Monoclinic TiIrSi2 from first principles

The starting structure is that of TiSi (Pnma), with 1/2 of the Ti replaced by Ir in one ordered arrangement.

We optimised the atoms and lattice with plane-wave PBEsol in Quantum ESPRESSO, keeping the symmetry. For comparison we relaxed it with the machine-learned potential PET-OMat-S.

Computing times, on virtual CPUs of a shared server
Method | k-points | One run
PBEsol (Quantum ESPRESSO) | 9×10×7 | 2.8 min on 8 CPUs
PET-OMat-S | n/a | under 1 s on 1 CPU
One run is the wall time to compute the 8-atom cell from scratch, at fixed geometry with those k-points, plus any analysis of its bands, orbitals and charges, which differs between methods.

The density of states is a broadened average over interpolated bands, and can be 20% or more from the value at the Fermi level itself.

{"space_group": "P21/m (No. 11)", "abc_angstrom": [4.643, 3.988, 6.103], "angles": [90, 99.47, 90], "sites": [["Si", "2e", 0.1646, 0.75, 0.5476], ["Si", "2e", 0.2618, 0.75, 0.0219], ["Ti", "2e", 0.3166, 0.25, 0.3034], ["Ir", "2e", 0.1963, 0.25, 0.7942]]}

Method | Formation energy (eV/atom) | Volume per atom (Å³) | Bulk modulus (GPa) | Density of states at E_F (states/eV per atom)
PBEsol | −0.685 | 13.93 | n/a | 0.54
PET-OMat-S | −0.614 | 14.41 | 165 | n/a

It has no band gap in PBEsol, and the states at the Fermi level are mainly Ti d.

At 0 K, PET-OMat-S finds no imaginary vibration in a supercell of 64 atoms.